Computed properties of Cu5Ni3 (Cmmm)

Cu5Ni3 was modelled from Co5Ni3 (Cmmm) by replacing Co by Cu.

How was it computed?
VASP relaxed the cell in r2SCAN, with PBE PAW potentials (Ni, Cu), a 500 eV cutoff, Gaussian smearing of 0.1 eV. A copy was also relaxed with PBEsol (VASP) and the machine-learned potential SevenNet-0.

Computing times, on virtual CPUs of a shared Intel Xeon server
Method | k-points | One run
r2SCAN (VASP) | 7×7×10 | not given
r2SCAN (GPAW) | 7×7×10 | 6.5 min on 8 CPUs
PBEsol (VASP) | 7×7×10 | not given
SevenNet-0 | n/a | under 1 s on 1 CPU
One run is the wall time to compute the 8-atom cell from scratch, at fixed geometry with those k-points, plus any analysis of its bands, orbitals and charges, which differs between methods.

The properties listed below are for a state with no moment on Ni. The density of states is a broadened average over interpolated bands, and can be 20% or more from the value at the Fermi level itself.

What does the calculation predict?
Method | Formation energy (eV/atom) | Volume per atom (Å³) | Bulk modulus (GPa) | Density of states at E_F (states/eV per atom)
r2SCAN | 0.051 | 11.03 | n/a | 0.82
PBEsol | 0.027 | 10.92 | n/a | 0.89
SevenNet-0 | 0.031 | 11.45 | 159 | n/a

It has no band gap in r2SCAN, and the states at the Fermi level are mainly Ni d and Cu d.

What is known of its stability?
At 0 K, SevenNet-0 finds no imaginary vibration in a supercell of 64 atoms. In r2SCAN it is unstable against its elements.

Where are the atoms?
The crystal is orthorhombic (Cmmm). Its primitive cell in fractional coordinates:
a, b, c = 5.003, 5.003, 3.524 Å; α, β, γ = 90°, 90°, 90.09°
Cu 0 0 0
Cu 0 0.5 0
Cu 0.5 0 0
Cu 0.7498 0.2502 0.5
Cu 0.2502 0.7498 0.5
Ni 0.5 0.5 0
Ni 0.2532 0.2532 0.5
Ni 0.7468 0.7468 0.5